Ca3Hf3Al2C2 (P-4m2)

This crystal was modelled from Ba3Hf3Al2N2 (P-4m2; itself made from La3AlN by substitution) by replacing N by C, then replacing Ba by Ca.

How was it computed?
PBE: plane-wave DFT (VASP), gave the structure
PET-OMat-S: machine-learned potential, relaxed for itself

Computing times, on virtual CPUs of a shared server
Method | k-points | One run
PBE (VASP) | 7×7×3 | 2.3 min on 1 CPU
r2SCAN (VASP) | 7×7×3 | 4.8 min on 1 CPU
PET-OMat-S | n/a | under 1 s on 1 CPU
One run is the wall time to compute the 10-atom cell from scratch, at fixed geometry with those k-points, plus any analysis of its bands, orbitals and charges, which differs between methods.

The density of states is a broadened average over interpolated bands, and can be 20% or more from the value at the Fermi level itself. The formation energy's elemental references include diamond-cubic C.

Where are the atoms?
The crystal is tetragonal (P-4m2). Its primitive cell in POSCAR format:
Ca3Hf3Al2C2
1.0
4.6571 0 0
0 4.6571 0
0 0 9.4773
C Al Ca Hf
2 2 3 3
Direct
0.5 0.5 0.2703
0.5 0.5 0.7297
0 0 0
0 0 0.5
0 0.5 0.2442
0.5 0.5 0
0.5 0 0.7558
0.5 0 0.2642
0 0.5 0.7358
0.5 0.5 0.5

What is known of its stability?
At 0 K, PET-OMat-S finds it unstable, with imaginary vibration at the zone centre (down to 79i cm⁻¹).

What does the calculation predict?
Formation energy (eV/atom): PBE gives −0.153, PET-OMat-S gives −0.139
Volume per atom (Å³): PBE gives 20.55, PET-OMat-S gives 20.60
Density of states at E_F (states/eV per atom): PBE gives 0.34

It has no band gap in PBE.